Relaxed structures: GeP

In GeP, every Ge atom was replaced by Sn or Pb. Each began in the structure of GeP, and the atoms and the lattice relaxed within its symmetry.

GeP (P-3m1), relaxed in rev-vdW-DF2 (VASP):
{"group": "P-3m1", "cell": {"a": 3.708, "c": 6.85}, "sites": [["Ge", "2c", 0, 0, 0.1817], ["P", "2d", "1/3", "2/3", 0.3338]]}

GeP (P-3m1), relaxed in PBEsol+D3(BJ) (GPAW):
{"group": "P-3m1", "cell": {"a": 3.668, "c": 6.348}, "sites": [["Ge", "2c", 0, 0, 0.1922], ["P", "2d", "1/3", "2/3", 0.3566]]}

GeP (P-3m1), relaxed in r2SCAN+D3(BJ) (GPAW) (doubtful: it relaxed to a cell whose proportions differ from the given one's by over 8%):
{"group": "P-3m1", "cell": {"a": 3.635, "c": 7.586}, "sites": [["Ge", "2c", 0, 0, 0.1611], ["P", "2d", "1/3", "2/3", 0.298]]}

GeP (P-3m1), relaxed in optB88-vdW (SIESTA):
{"group": "P-3m1", "cell": {"a": 3.758, "c": 7.049}, "sites": [["Ge", "2c", 0, 0, 0.1789], ["P", "2d", "1/3", "2/3", 0.3288]]}

SnP (P-3m1), relaxed in PBEsol+D3(BJ) (GPAW):
{"group": "P-3m1", "cell": {"a": 3.93, "c": 6.891}, "sites": [["P", "2d", "1/3", "2/3", 0.37], ["Sn", "2c", 0, 0, 0.2032]]}

PbP (P-3m1), unstable to distortion according to a learned potential, relaxed in rev-vdW-DF2 (VASP):
{"group": "P-3m1", "cell": {"a": 3.384, "c": 9.817}, "sites": [["P", "2d", "1/3", "2/3", 0.4376], ["Pb", "2c", 0, 0, 0.1674]]}

PbP (P-3m1), unstable to distortion according to a learned potential, relaxed in PBEsol+D3(BJ) (GPAW):
{"group": "P-3m1", "cell": {"a": 3.317, "c": 9.305}, "sites": [["P", "2d", "1/3", "2/3", 0.4337], ["Pb", "2c", 0, 0, 0.1706]]}

PbP (P-3m1), unstable to distortion according to a learned potential, relaxed in r2SCAN+D3(BJ) (GPAW):
{"group": "P-3m1", "cell": {"a": 3.351, "c": 9.82}, "sites": [["P", "2d", "1/3", "2/3", 0.4386], ["Pb", "2c", 0, 0, 0.1647]]}

PbP (P-3m1), unstable to distortion according to a learned potential, relaxed in optB88-vdW (SIESTA):
{"group": "P-3m1", "cell": {"a": 3.431, "c": 9.992}, "sites": [["P", "2d", "1/3", "2/3", 0.438], ["Pb", "2c", 0, 0, 0.1663]]}
